Crystal record: Nb2Mo5 (C2/m)

Nb2Mo5 was derived from Ta2Mo5 (C2/m) by replacing Ta by Nb.

Method
Structure relaxed by r2SCAN in our DFT code. Relaxed separately: the hybrid HSE06 (our DFT code), PBEsol (our DFT code) and the machine-learned potential PET-OMAD-S.

Computing times, on virtual CPUs of a shared AMD EPYC server
Method | k-points | One run
r2SCAN (our DFT code) | 13×13×6 | 2.1 min on 1 CPU
r2SCAN (VASP) | 13×13×6 | not given
PBEsol (our DFT code) | 13×13×6 | 74 s on 1 CPU
r2SCAN-L (VASP) | 13×13×6 | not given
r2SCAN+SOC (our DFT code) | 13×13×6 | 2.3 min on 4 CPUs
HSE06 (our DFT code) | 11×11×5 | 64 s on 8 CPUs
PET-OMAD-S | n/a | under 1 s on 1 CPU
One run is the wall time to compute the 7-atom cell from scratch, at fixed geometry with those k-points, plus any analysis of its bands, orbitals and charges, which differs between methods.

HSE06 tends to make a metal's bands too wide and its moments too large, so a GGA is often nearer to measurement. The density of states is a broadened average over interpolated bands, and can be 20% or more from the value at the Fermi level itself.

Properties
Property | Method and value
Formation energy (eV/atom) | r2SCAN gives −0.101, HSE06 gives −0.110, PBEsol gives −0.096, PET-OMAD-S gives −0.085
Volume per atom (Å³) | r2SCAN gives 16.24, HSE06 gives 16.00, PBEsol gives 15.89, PET-OMAD-S gives 15.89
Bulk modulus (GPa) | PET-OMAD-S gives 229
Density of states at E_F (states/eV per atom) | r2SCAN gives 0.49, HSE06 gives 0.42, PBEsol gives 0.52
Highest phonon at Γ (cm⁻¹) | PBEsol gives 266, PET-OMAD-S gives 254

It has no band gap in r2SCAN, and the states at the Fermi level are mainly Mo d and Nb d. It has none in HSE06 either.

Stability
At 0 K, PBEsol finds no imaginary vibration at the zone centre.

Structure
The crystal is monoclinic (C2/m). Its primitive cell in POSCAR format:
Nb2Mo5
1.0
5.0584 -1.593 -0.0028
5.0584 1.593 -0.0028
-1.0051 0 7.0539
Mo Nb
5 2
Direct
0 0 0
0.1467 0.1467 0.4271
0.8533 0.8533 0.5729
0.2879 0.2879 0.8588
0.7121 0.7121 0.1412
0.4292 0.4292 0.2849
0.5708 0.5708 0.7151